Relaxed structures: GaAlB2N4

Biaxial strain was applied to GaAlB2N4 in the (010) plane. Positive strain is tensile. Indices refer to the conventional cell of the ordered crystal (Pm). The atoms and the rest of the lattice relaxed, so that the only stress is the imposed one.

GaAlB2N4 (Pm), relaxed in LDA (VASP):
{"group": "Pm", "cell": {"a": 4.593, "b": 2.798, "c": 5.005, "beta": 90.1}, "sites": [["Al", "1a", 0.4961, 0, 0.8216], ["B", "1b", 0.004, 0.5, 0.6503], ["B", "1b", 0.5058, 0.5, 0.3515], ["Ga", "1a", 0.0012, 0, 0.1755], ["N", "1a", 0.4164, 0, 0.1923], ["N", "1a", 0.905, 0, 0.8024], ["N", "1b", 0.3464, 0.5, 0.6264], ["N", "1b", 0.845, 0.5, 0.3799]]}

GaAlB2N4 (Pm), relaxed in r2SCAN-L (VASP):
{"group": "Pm", "cell": {"a": 4.631, "b": 2.829, "c": 5.044, "beta": 90.13}, "sites": [["Al", "1a", 0.4961, 0, 0.8214], ["B", "1b", 0.0035, 0.5, 0.6496], ["B", "1b", 0.5067, 0.5, 0.3526], ["Ga", "1a", 0.0018, 0, 0.175], ["N", "1a", 0.4168, 0, 0.1907], ["N", "1a", 0.902, 0, 0.8023], ["N", "1b", 0.3475, 0.5, 0.6289], ["N", "1b", 0.8456, 0.5, 0.3796]]}

GaAlB2N4 (Pm), relaxed in LAK (VASP):
{"group": "Pm", "cell": {"a": 4.644, "b": 2.845, "c": 5.063, "beta": 90.14}, "sites": [["Al", "1a", 0.4958, 0, 0.8205], ["B", "1b", 0.0032, 0.5, 0.6495], ["B", "1b", 0.5073, 0.5, 0.3527], ["Ga", "1a", 0.0007, 0, 0.1756], ["N", "1a", 0.417, 0, 0.1899], ["N", "1a", 0.9018, 0, 0.8025], ["N", "1b", 0.3482, 0.5, 0.6294], ["N", "1b", 0.8459, 0.5, 0.3799]]}

GaAlB2N4 (Pm), relaxed in HSE06 (VASP):
{"group": "Pm", "cell": {"a": 4.607, "b": 2.817, "c": 5.024, "beta": 90.12}, "sites": [["Al", "1a", 0.496, 0, 0.8206], ["B", "1b", 0.0036, 0.5, 0.6503], ["B", "1b", 0.5063, 0.5, 0.3515], ["Ga", "1a", 0.0006, 0, 0.1764], ["N", "1a", 0.4165, 0, 0.1911], ["N", "1a", 0.9044, 0, 0.803], ["N", "1b", 0.3471, 0.5, 0.6273], ["N", "1b", 0.8455, 0.5, 0.3798]]}

GaAlB2N4 (Pm), -3% biaxial strain in the (010) plane, relaxed in r2SCAN (VASP):
{"group": "Pm", "cell": {"a": 4.483, "b": 2.876, "c": 4.887, "beta": 90.15}, "sites": [["Al", "1a", 0.4922, 0, 0.8202], ["B", "1b", 0.0049, 0.5, 0.6502], ["B", "1b", 0.5069, 0.5, 0.3523], ["Ga", "1a", 0.9974, 0, 0.1767], ["N", "1a", 0.4175, 0, 0.1928], ["N", "1a", 0.9038, 0, 0.8], ["N", "1b", 0.3495, 0.5, 0.6314], ["N", "1b", 0.8478, 0.5, 0.3764]]}

GaAlB2N4 (Pm), -3% biaxial strain in the (010) plane, relaxed in PBEsol (Quantum ESPRESSO):
{"group": "Pm", "cell": {"a": 4.482, "b": 2.865, "c": 4.888, "beta": 90.1}, "sites": [["Al", "1a", 0.4924, 0, 0.8203], ["B", "1b", 0.0045, 0.5, 0.651], ["B", "1b", 0.506, 0.5, 0.3513], ["Ga", "1a", 0.9979, 0, 0.177], ["N", "1a", 0.418, 0, 0.1941], ["N", "1a", 0.9057, 0, 0.7997], ["N", "1b", 0.3484, 0.5, 0.6297], ["N", "1b", 0.8471, 0.5, 0.3769]]}

GaAlB2N4 (Pm), -3% biaxial strain in the (010) plane, relaxed in LDA (VASP):
{"group": "Pm", "cell": {"a": 4.455, "b": 2.847, "c": 4.855, "beta": 90.1}, "sites": [["Al", "1a", 0.4925, 0, 0.8205], ["B", "1b", 0.0044, 0.5, 0.6511], ["B", "1b", 0.5059, 0.5, 0.351], ["Ga", "1a", 0.9981, 0, 0.1769], ["N", "1a", 0.4177, 0, 0.1944], ["N", "1a", 0.9058, 0, 0.7998], ["N", "1b", 0.3483, 0.5, 0.6296], ["N", "1b", 0.8472, 0.5, 0.3766]]}

GaAlB2N4 (Pm), -3% biaxial strain in the (010) plane, relaxed in r2SCAN-L (VASP):
{"group": "Pm", "cell": {"a": 4.492, "b": 2.879, "c": 4.892, "beta": 90.13}, "sites": [["Al", "1a", 0.4927, 0, 0.8204], ["B", "1b", 0.0045, 0.5, 0.65], ["B", "1b", 0.5068, 0.5, 0.3524], ["Ga", "1a", 0.9985, 0, 0.1767], ["N", "1a", 0.4178, 0, 0.1927], ["N", "1a", 0.903, 0, 0.7997], ["N", "1b", 0.3492, 0.5, 0.6318], ["N", "1b", 0.8476, 0.5, 0.3763]]}

GaAlB2N4 (Pm), -3% biaxial strain in the (010) plane, relaxed in LAK (VASP):
{"group": "Pm", "cell": {"a": 4.505, "b": 2.892, "c": 4.911, "beta": 90.14}, "sites": [["Al", "1a", 0.4924, 0, 0.82], ["B", "1b", 0.0047, 0.5, 0.6497], ["B", "1b", 0.5076, 0.5, 0.3532], ["Ga", "1a", 0.9967, 0, 0.1762], ["N", "1a", 0.4179, 0, 0.1922], ["N", "1a", 0.9028, 0, 0.7995], ["N", "1b", 0.35, 0.5, 0.6325], ["N", "1b", 0.848, 0.5, 0.3767]]}

GaAlB2N4 (Pm), -3% biaxial strain in the (010) plane, relaxed in HSE06 (VASP):
{"group": "Pm", "cell": {"a": 4.469, "b": 2.865, "c": 4.873, "beta": 90.12}, "sites": [["Al", "1a", 0.4925, 0, 0.8196], ["B", "1b", 0.0043, 0.5, 0.6509], ["B", "1b", 0.5064, 0.5, 0.3513], ["Ga", "1a", 0.9974, 0, 0.1777], ["N", "1a", 0.4177, 0, 0.1932], ["N", "1a", 0.9052, 0, 0.8004], ["N", "1b", 0.3489, 0.5, 0.6304], ["N", "1b", 0.8475, 0.5, 0.3765]]}

GaAlB2N4 (Pm), -1.5% biaxial strain in the (010) plane, relaxed in r2SCAN (VASP):
{"group": "Pm", "cell": {"a": 4.553, "b": 2.849, "c": 4.963, "beta": 90.15}, "sites": [["Al", "1a", 0.4942, 0, 0.8207], ["B", "1b", 0.0044, 0.5, 0.65], ["B", "1b", 0.5068, 0.5, 0.3522], ["Ga", "1a", 0.9993, 0, 0.1762], ["N", "1a", 0.4169, 0, 0.1914], ["N", "1a", 0.9033, 0, 0.8016], ["N", "1b", 0.3485, 0.5, 0.6296], ["N", "1b", 0.8466, 0.5, 0.3782]]}

GaAlB2N4 (Pm), -1.5% biaxial strain in the (010) plane, relaxed in PBEsol (Quantum ESPRESSO):
{"group": "Pm", "cell": {"a": 4.551, "b": 2.839, "c": 4.963, "beta": 90.1}, "sites": [["Al", "1a", 0.4944, 0, 0.8209], ["B", "1b", 0.0043, 0.5, 0.6506], ["B", "1b", 0.506, 0.5, 0.3515], ["Ga", "1a", 0.9996, 0, 0.1762], ["N", "1a", 0.4174, 0, 0.1928], ["N", "1a", 0.9052, 0, 0.8012], ["N", "1b", 0.3473, 0.5, 0.6279], ["N", "1b", 0.8459, 0.5, 0.3788]]}

GaAlB2N4 (Pm), -1.5% biaxial strain in the (010) plane, relaxed in LDA (VASP):
{"group": "Pm", "cell": {"a": 4.524, "b": 2.82, "c": 4.93, "beta": 90.1}, "sites": [["Al", "1a", 0.4945, 0, 0.8211], ["B", "1b", 0.0042, 0.5, 0.6507], ["B", "1b", 0.5059, 0.5, 0.3513], ["Ga", "1a", 0.9999, 0, 0.1761], ["N", "1a", 0.417, 0, 0.1931], ["N", "1a", 0.9054, 0, 0.8014], ["N", "1b", 0.3472, 0.5, 0.6278], ["N", "1b", 0.846, 0.5, 0.3785]]}

GaAlB2N4 (Pm), -1.5% biaxial strain in the (010) plane, relaxed in r2SCAN-L (VASP):
{"group": "Pm", "cell": {"a": 4.562, "b": 2.851, "c": 4.968, "beta": 90.13}, "sites": [["Al", "1a", 0.4946, 0, 0.821], ["B", "1b", 0.0041, 0.5, 0.6498], ["B", "1b", 0.5068, 0.5, 0.3525], ["Ga", "1a", 0.0001, 0, 0.1758], ["N", "1a", 0.4172, 0, 0.1914], ["N", "1a", 0.9025, 0, 0.8012], ["N", "1b", 0.3483, 0.5, 0.6301], ["N", "1b", 0.8465, 0.5, 0.3782]]}

GaAlB2N4 (Pm), -1.5% biaxial strain in the (010) plane, relaxed in LAK (VASP):
{"group": "Pm", "cell": {"a": 4.574, "b": 2.866, "c": 4.987, "beta": 90.14}, "sites": [["Al", "1a", 0.4942, 0, 0.8204], ["B", "1b", 0.0039, 0.5, 0.6496], ["B", "1b", 0.5075, 0.5, 0.353], ["Ga", "1a", 0.9992, 0, 0.1757], ["N", "1a", 0.4175, 0, 0.1909], ["N", "1a", 0.9021, 0, 0.8012], ["N", "1b", 0.3488, 0.5, 0.6308], ["N", "1b", 0.8468, 0.5, 0.3784]]}

GaAlB2N4 (Pm), -1.5% biaxial strain in the (010) plane, relaxed in HSE06 (VASP):
{"group": "Pm", "cell": {"a": 4.538, "b": 2.839, "c": 4.949, "beta": 90.12}, "sites": [["Al", "1a", 0.4945, 0, 0.8202], ["B", "1b", 0.004, 0.5, 0.6506], ["B", "1b", 0.5064, 0.5, 0.3514], ["Ga", "1a", 0.9992, 0, 0.177], ["N", "1a", 0.417, 0, 0.192], ["N", "1a", 0.9048, 0, 0.8019], ["N", "1b", 0.3479, 0.5, 0.6286], ["N", "1b", 0.8463, 0.5, 0.3783]]}

GaAlB2N4 (Pm), +1.5% biaxial strain in the (010) plane, relaxed in r2SCAN (VASP):
{"group": "Pm", "cell": {"a": 4.691, "b": 2.81, "c": 5.114, "beta": 90.15}, "sites": [["Al", "1a", 0.4972, 0, 0.8212], ["B", "1b", 0.0035, 0.5, 0.6497], ["B", "1b", 0.5064, 0.5, 0.3521], ["Ga", "1a", 0.0016, 0, 0.1753], ["N", "1a", 0.416, 0, 0.1901], ["N", "1a", 0.9027, 0, 0.8034], ["N", "1b", 0.3475, 0.5, 0.6274], ["N", "1b", 0.8451, 0.5, 0.3809]]}

GaAlB2N4 (Pm), +1.5% biaxial strain in the (010) plane, relaxed in PBEsol (Quantum ESPRESSO):
{"group": "Pm", "cell": {"a": 4.69, "b": 2.8, "c": 5.114, "beta": 90.1}, "sites": [["Al", "1a", 0.4972, 0, 0.8215], ["B", "1b", 0.0037, 0.5, 0.65], ["B", "1b", 0.5058, 0.5, 0.3519], ["Ga", "1a", 0.002, 0, 0.1753], ["N", "1a", 0.4164, 0, 0.1916], ["N", "1a", 0.9046, 0, 0.8028], ["N", "1b", 0.3459, 0.5, 0.6255], ["N", "1b", 0.8442, 0.5, 0.3815]]}

GaAlB2N4 (Pm), +1.5% biaxial strain in the (010) plane, relaxed in LDA (VASP):
{"group": "Pm", "cell": {"a": 4.662, "b": 2.781, "c": 5.08, "beta": 90.1}, "sites": [["Al", "1a", 0.4974, 0, 0.8218], ["B", "1b", 0.0037, 0.5, 0.65], ["B", "1b", 0.5057, 0.5, 0.3517], ["Ga", "1a", 0.0023, 0, 0.1751], ["N", "1a", 0.416, 0, 0.1919], ["N", "1a", 0.9048, 0, 0.803], ["N", "1b", 0.3459, 0.5, 0.6254], ["N", "1b", 0.8443, 0.5, 0.3811]]}

GaAlB2N4 (Pm), +1.5% biaxial strain in the (010) plane, relaxed in r2SCAN-L (VASP):
{"group": "Pm", "cell": {"a": 4.701, "b": 2.812, "c": 5.119, "beta": 90.13}, "sites": [["Al", "1a", 0.4974, 0, 0.8214], ["B", "1b", 0.0029, 0.5, 0.6495], ["B", "1b", 0.5065, 0.5, 0.3524], ["Ga", "1a", 0.0029, 0, 0.1751], ["N", "1a", 0.4165, 0, 0.1901], ["N", "1a", 0.9017, 0, 0.803], ["N", "1b", 0.3472, 0.5, 0.6278], ["N", "1b", 0.845, 0.5, 0.3809]]}

GaAlB2N4 (Pm), +1.5% biaxial strain in the (010) plane, relaxed in LAK (VASP):
{"group": "Pm", "cell": {"a": 4.714, "b": 2.83, "c": 5.139, "beta": 90.14}, "sites": [["Al", "1a", 0.4974, 0, 0.8198], ["B", "1b", 0.0028, 0.5, 0.6498], ["B", "1b", 0.5069, 0.5, 0.352], ["Ga", "1a", 0.0011, 0, 0.1767], ["N", "1a", 0.4165, 0, 0.1889], ["N", "1a", 0.9021, 0, 0.8036], ["N", "1b", 0.3481, 0.5, 0.6278], ["N", "1b", 0.8452, 0.5, 0.3814]]}

GaAlB2N4 (Pm), +1.5% biaxial strain in the (010) plane, relaxed in HSE06 (VASP):
{"group": "Pm", "cell": {"a": 4.676, "b": 2.8, "c": 5.099, "beta": 90.12}, "sites": [["Al", "1a", 0.4973, 0, 0.8207], ["B", "1b", 0.0032, 0.5, 0.6501], ["B", "1b", 0.5061, 0.5, 0.3515], ["Ga", "1a", 0.0017, 0, 0.1761], ["N", "1a", 0.4161, 0, 0.1907], ["N", "1a", 0.9041, 0, 0.8036], ["N", "1b", 0.3467, 0.5, 0.6263], ["N", "1b", 0.8448, 0.5, 0.3809]]}

GaAlB2N4 (Pm), +3% biaxial strain in the (010) plane, relaxed in r2SCAN (VASP):
{"group": "Pm", "cell": {"a": 4.761, "b": 2.796, "c": 5.189, "beta": 90.15}, "sites": [["Al", "1a", 0.4982, 0, 0.8209], ["B", "1b", 0.0026, 0.5, 0.6497], ["B", "1b", 0.5061, 0.5, 0.3519], ["Ga", "1a", 0.0027, 0, 0.1753], ["N", "1a", 0.4158, 0, 0.19], ["N", "1a", 0.9025, 0, 0.8037], ["N", "1b", 0.3473, 0.5, 0.6267], ["N", "1b", 0.8448, 0.5, 0.3818]]}

GaAlB2N4 (Pm), +3% biaxial strain in the (010) plane, relaxed in PBEsol (Quantum ESPRESSO):
{"group": "Pm", "cell": {"a": 4.759, "b": 2.786, "c": 5.19, "beta": 90.1}, "sites": [["Al", "1a", 0.4983, 0, 0.8214], ["B", "1b", 0.0031, 0.5, 0.6498], ["B", "1b", 0.5056, 0.5, 0.3519], ["Ga", "1a", 0.0029, 0, 0.1752], ["N", "1a", 0.4162, 0, 0.1916], ["N", "1a", 0.9045, 0, 0.8029], ["N", "1b", 0.3457, 0.5, 0.6247], ["N", "1b", 0.8438, 0.5, 0.3824]]}

GaAlB2N4 (Pm), +3% biaxial strain in the (010) plane, relaxed in LDA (VASP):
{"group": "Pm", "cell": {"a": 4.731, "b": 2.766, "c": 5.155, "beta": 90.1}, "sites": [["Al", "1a", 0.4984, 0, 0.8217], ["B", "1b", 0.0032, 0.5, 0.6498], ["B", "1b", 0.5054, 0.5, 0.3518], ["Ga", "1a", 0.0032, 0, 0.175], ["N", "1a", 0.4157, 0, 0.1919], ["N", "1a", 0.9046, 0, 0.8032], ["N", "1b", 0.3456, 0.5, 0.6246], ["N", "1b", 0.8439, 0.5, 0.3821]]}

GaAlB2N4 (Pm), +3% biaxial strain in the (010) plane, relaxed in r2SCAN-L (VASP):
{"group": "Pm", "cell": {"a": 4.77, "b": 2.797, "c": 5.195, "beta": 90.13}, "sites": [["Al", "1a", 0.4986, 0, 0.8213], ["B", "1b", 0.0023, 0.5, 0.6495], ["B", "1b", 0.5062, 0.5, 0.3523], ["Ga", "1a", 0.0032, 0, 0.1748], ["N", "1a", 0.4162, 0, 0.1901], ["N", "1a", 0.9017, 0, 0.8031], ["N", "1b", 0.3473, 0.5, 0.6272], ["N", "1b", 0.8447, 0.5, 0.3818]]}

GaAlB2N4 (Pm), +3% biaxial strain in the (010) plane, relaxed in LAK (VASP):
{"group": "Pm", "cell": {"a": 4.783, "b": 2.816, "c": 5.215, "beta": 90.14}, "sites": [["Al", "1a", 0.4983, 0, 0.8196], ["B", "1b", 0.0016, 0.5, 0.6499], ["B", "1b", 0.5066, 0.5, 0.3517], ["Ga", "1a", 0.0026, 0, 0.1766], ["N", "1a", 0.4164, 0, 0.1889], ["N", "1a", 0.9017, 0, 0.8039], ["N", "1b", 0.348, 0.5, 0.6272], ["N", "1b", 0.8449, 0.5, 0.3821]]}

GaAlB2N4 (Pm), +3% biaxial strain in the (010) plane, relaxed in HSE06 (VASP):
{"group": "Pm", "cell": {"a": 4.746, "b": 2.785, "c": 5.175, "beta": 90.12}, "sites": [["Al", "1a", 0.4983, 0, 0.8205], ["B", "1b", 0.0025, 0.5, 0.6501], ["B", "1b", 0.5059, 0.5, 0.3515], ["Ga", "1a", 0.0027, 0, 0.176], ["N", "1a", 0.4158, 0, 0.1907], ["N", "1a", 0.9039, 0, 0.8039], ["N", "1b", 0.3465, 0.5, 0.6256], ["N", "1b", 0.8444, 0.5, 0.3818]]}

GaAlB2N4 (Pm), +3% biaxial strain in the (010) plane, other dimensions held, relaxed in r2SCAN (VASP):
{"group": "Pm", "cell": {"a": 4.761, "b": 2.828, "c": 5.189, "beta": 90.15}, "sites": [["Al", "1a", 0.4976, 0, 0.8207], ["B", "1b", 0.003, 0.5, 0.6491], ["B", "1b", 0.5064, 0.5, 0.3525], ["Ga", "1a", 0.002, 0, 0.1756], ["N", "1a", 0.4155, 0, 0.1903], ["N", "1a", 0.9024, 0, 0.8033], ["N", "1b", 0.3479, 0.5, 0.6273], ["N", "1b", 0.8453, 0.5, 0.381]]}

GaAlB2N4 (Pm), +3% biaxial strain in the (010) plane, other dimensions held, relaxed in PBEsol (Quantum ESPRESSO):
{"group": "Pm", "cell": {"a": 4.759, "b": 2.817, "c": 5.19, "beta": 90.1}, "sites": [["Al", "1a", 0.4976, 0, 0.8211], ["B", "1b", 0.0035, 0.5, 0.6493], ["B", "1b", 0.5058, 0.5, 0.3524], ["Ga", "1a", 0.0022, 0, 0.1756], ["N", "1a", 0.416, 0, 0.192], ["N", "1a", 0.9044, 0, 0.8025], ["N", "1b", 0.3462, 0.5, 0.6253], ["N", "1b", 0.8443, 0.5, 0.3817]]}

GaAlB2N4 (Pm), +3% biaxial strain in the (010) plane, other dimensions held, relaxed in LDA (VASP):
{"group": "Pm", "cell": {"a": 4.731, "b": 2.798, "c": 5.155, "beta": 90.1}, "sites": [["Al", "1a", 0.4978, 0, 0.8214], ["B", "1b", 0.0035, 0.5, 0.6493], ["B", "1b", 0.5057, 0.5, 0.3523], ["Ga", "1a", 0.0024, 0, 0.1754], ["N", "1a", 0.4155, 0, 0.1923], ["N", "1a", 0.9046, 0, 0.8027], ["N", "1b", 0.3462, 0.5, 0.6253], ["N", "1b", 0.8444, 0.5, 0.3813]]}

GaAlB2N4 (Pm), +3% biaxial strain in the (010) plane, other dimensions held, relaxed in r2SCAN-L (VASP):
{"group": "Pm", "cell": {"a": 4.77, "b": 2.829, "c": 5.195, "beta": 90.13}, "sites": [["Al", "1a", 0.498, 0, 0.8211], ["B", "1b", 0.0028, 0.5, 0.6489], ["B", "1b", 0.5065, 0.5, 0.3529], ["Ga", "1a", 0.0022, 0, 0.1751], ["N", "1a", 0.4158, 0, 0.1904], ["N", "1a", 0.9016, 0, 0.8026], ["N", "1b", 0.3479, 0.5, 0.6279], ["N", "1b", 0.8452, 0.5, 0.3811]]}

GaAlB2N4 (Pm), +3% biaxial strain in the (010) plane, other dimensions held, relaxed in LAK (VASP):
{"group": "Pm", "cell": {"a": 4.783, "b": 2.845, "c": 5.215, "beta": 90.14}, "sites": [["Al", "1a", 0.4977, 0, 0.8193], ["B", "1b", 0.0017, 0.5, 0.6493], ["B", "1b", 0.5069, 0.5, 0.3523], ["Ga", "1a", 0.0026, 0, 0.1771], ["N", "1a", 0.4161, 0, 0.1891], ["N", "1a", 0.9013, 0, 0.8036], ["N", "1b", 0.3483, 0.5, 0.6278], ["N", "1b", 0.8453, 0.5, 0.3814]]}

GaAlB2N4 (Pm), +3% biaxial strain in the (010) plane, other dimensions held, relaxed in HSE06 (VASP):
{"group": "Pm", "cell": {"a": 4.746, "b": 2.817, "c": 5.175, "beta": 90.12}, "sites": [["Al", "1a", 0.4977, 0, 0.8203], ["B", "1b", 0.0029, 0.5, 0.6495], ["B", "1b", 0.5061, 0.5, 0.352], ["Ga", "1a", 0.0019, 0, 0.1764], ["N", "1a", 0.4156, 0, 0.1911], ["N", "1a", 0.9038, 0, 0.8034], ["N", "1b", 0.3471, 0.5, 0.6263], ["N", "1b", 0.845, 0.5, 0.3811]]}
